Relaxed structures: Rb2SeBr6

In Rb2SeBr6, every Se atom was replaced by Sn, Te or Pt. Each began in the structure of Rb2SeBr6, and the atoms and the lattice relaxed within its symmetry.

Rb2PtBr6 (Fm-3m), held on the lattice of Rb2SeBr6, relaxed in PBE (VASP):
{"group": "Fm-3m", "cell": {"a": 10.856}, "sites": [["Br", "24e", 0, 0, 0.2309], ["Pt", "4a", 0, 0, 0], ["Rb", "8c", 0.25, 0.25, 0.25]]}
